Relaxed structures: TaMo3Se8

In TaMo3Se8, one Mo atom in 6 (site 3 of 3) was replaced by Fe or Bi. All runs used one cell of 24 atoms, in which the atoms and the lattice relaxed.

TaMo3Se8 (Pm), relaxed in r2SCAN+rVV10:
{"group": "Pm", "cell": {"a": 6.705, "b": 3.354, "c": 11.608, "beta": 106.65}, "sites": [["Mo", "1a", 0.3363, 0, 0.3368], ["Mo", "1a", 0.8288, 0, 0.8291], ["Mo", "1b", 0.5821, 0.5, 0.5826], ["Se", "1a", 0.3872, 0, 0.1268], ["Se", "1a", 0.4513, 0, 0.7073], ["Se", "1a", 0.8769, 0, 0.6215], ["Se", "1a", 0.9534, 0, 0.2139], ["Se", "1b", 0.1259, 0.5, 0.8711], ["Se", "1b", 0.2043, 0.5, 0.4609], ["Se", "1b", 0.6306, 0.5, 0.3749], ["Se", "1b", 0.7013, 0.5, 0.9564], ["Ta", "1b", 0.0854, 0.5, 0.086]]}

Fe substituting for Mo (site 3 of 3) in TaMo3Se8 (Pm), 1 in 6, relaxed in r2SCAN+rVV10:
24
Lattice="0 6.6618 0 6.7726 -3.3309 -0.1039 -3.6686 0 -10.9764" pbc="T T T"
Se 1.299 -1.583 -10.523
Se 1.299 1.583 -10.523
Se -2.425 1.748 -9.564
Se -2.425 4.914 -9.564
Mo 2.568 3.331 -9.18
Fe 2.553 0 -9.132
Se 0.544 0 -7.861
Se 0.456 3.331 -7.834
Se 3.609 0 -7
Se 3.679 3.331 -6.934
Mo 1.807 -1.672 -6.464
Mo 1.807 1.672 -6.464
Se -0.301 1.665 -5.079
Se -0.301 4.997 -5.079
Se 2.892 -1.658 -4.187
Se 2.892 1.658 -4.187
Mo 1.039 0 -3.728
Mo 1.053 3.331 -3.746
Se 5.695 0 -2.435
Se 5.646 3.331 -2.444
Se 2.177 0 -1.417
Se 2.14 3.331 -1.423
Ta 0.264 1.631 -0.951
Ta 0.264 5.031 -0.951

Fe substituting for Mo (site 3 of 3) in TaMo3Se8 (Pm), 1 in 6, relaxed in rVV10:
24
Lattice="0 6.769 0 6.7852 -3.3845 -0.1342 -3.6284 0 -11.1111" pbc="T T T"
Se 1.318 -1.616 -10.684
Se 1.318 1.616 -10.684
Se -2.36 1.77 -9.676
Se -2.36 4.999 -9.676
Fe 2.597 0 -9.275
Mo 2.609 3.385 -9.312
Se 0.55 0 -7.982
Se 0.46 3.385 -7.951
Se 3.671 0 -7.102
Se 3.742 3.385 -7.032
Mo 1.837 -1.701 -6.561
Mo 1.837 1.701 -6.561
Se -0.308 1.692 -5.156
Se -0.308 5.077 -5.156
Se 2.942 -1.684 -4.248
Se 2.942 1.684 -4.248
Mo 1.056 0 -3.784
Mo 1.072 3.385 -3.802
Se 5.689 0 -2.502
Se 5.642 3.385 -2.507
Se 2.213 0 -1.435
Se 2.182 3.385 -1.442
Ta 0.27 1.662 -0.964
Ta 0.27 5.107 -0.964

Bi substituting for Mo (site 3 of 3) in TaMo3Se8 (Pm), 1 in 6, relaxed in r2SCAN+rVV10:
24
Lattice="0 6.9292 0 6.7378 -3.4646 -0.1941 -3.5058 0 -11.2619" pbc="T T T"
Se 1.379 -1.876 -11.088
Se 1.379 1.876 -11.088
Se -2.087 1.554 -9.988
Se -2.087 5.376 -9.988
Mo 2.7 3.465 -9.616
Bi 2.739 0 -9.496
Se 0.613 3.465 -8.077
Se 0.49 0 -7.799
Se 3.666 3.465 -7.215
Se 3.663 0 -6.863
Mo 1.835 -1.762 -6.551
Mo 1.835 1.762 -6.551
Se -0.257 1.769 -5.16
Se -0.257 5.16 -5.16
Se 2.891 -1.773 -4.271
Se 2.891 1.773 -4.271
Mo 1.083 0 -3.877
Mo 1.058 3.465 -3.803
Se 5.681 3.465 -2.694
Se 5.697 0 -2.544
Se 2.202 0 -1.591
Se 2.1 3.465 -1.469
Ta 0.299 1.637 -1.074
Ta 0.299 5.292 -1.074

Bi substituting for Mo (site 3 of 3) in TaMo3Se8 (Pm), 1 in 6, relaxed in rVV10:
24
Lattice="0 7.0195 0 6.7466 -3.5098 -0.218 -3.4759 0 -11.4559" pbc="T T T"
Se 1.397 -1.907 -11.308
Se 1.397 1.907 -11.308
Se -2.018 1.56 -10.177
Se -2.018 5.46 -10.177
Mo 2.727 3.51 -9.773
Bi 2.777 0 -9.645
Se 0.602 3.51 -8.23
Se 0.472 0 -7.93
Se 3.72 3.51 -7.351
Se 3.72 0 -6.97
Mo 1.851 -1.789 -6.675
Mo 1.851 1.789 -6.675
Se -0.274 1.794 -5.256
Se -0.274 5.225 -5.256
Se 2.932 -1.799 -4.357
Se 2.932 1.799 -4.357
Mo 1.094 0 -3.954
Mo 1.065 3.51 -3.875
Se 5.669 3.51 -2.768
Se 5.681 0 -2.612
Se 2.24 0 -1.635
Se 2.137 3.51 -1.505
Ta 0.304 1.659 -1.1
Ta 0.304 5.361 -1.1
